Ta2Si6CGe7 (P3m1)

This crystal was built from Sn2Si6CGe7 (P3m1; itself made from SiGe by substitution) by replacing Sn by Ta.

Method
We optimised the atoms and lattice with plane-wave PBEsol, keeping the symmetry. For comparison we relaxed it with the machine-learned potential PET-OMat-S.

Computing times, on virtual CPUs of a shared Intel Xeon (Granite Rapids) server
Method | k-points | One run
PBEsol | 9×9×1 | 96 s on 1 CPU
PET-OMat-S | n/a | under 1 s on 1 CPU
One run is the wall time to compute the 16-atom cell from scratch, at fixed geometry with those k-points, plus any analysis of its bands, orbitals and charges, which differs between methods.

A machine-learned potential finds that this structure, once disturbed, distorts and gains at least 66 meV per atom. The density of states is a broadened average over interpolated bands, and can be 20% or more from the value at the Fermi level itself. The formation energy's elemental references include diamond-cubic C.

Structure
The crystal is trigonal (P3m1). Its primitive cell in extended XYZ format, in Å:
16
Lattice="3.7141 0 0 -1.857 3.2165 0 0 0 27.0057" pbc="T T T"
C 0 2.144 20.228
Si 1.857 1.072 5.792
Si 0 2.144 2.502
Si 0 2.144 9.121
Si 1.857 1.072 19.714
Si 0 2.144 16.406
Si 0 2.144 22.149
Ge 1.857 1.072 3.407
Ge 0 2.144 0.12
Ge 1.857 1.072 10.112
Ge 0 2.144 6.718
Ge 1.857 1.072 17.307
Ge 0 2.144 14.019
Ge 1.857 1.072 23.212
Ta 1.857 1.072 12.693
Ta 1.857 1.072 25.795

Properties
Method | Formation energy (eV/atom) | Volume per atom (Å³) | Density of states within 0.4 eV of E_F (states/eV per atom)
PBEsol | 0.479 | 20.16 | 0.59
PET-OMat-S | 0.433 | 20.63 | n/a

It has no band gap in PBEsol. The tight-binding model GFN1-xTB has no result, as its cell changes shape by over a third as it relaxes.

Stability
At 0 K, PET-OMat-S finds a vibration that is very soft or unstable. In PBEsol it is unstable against its elements.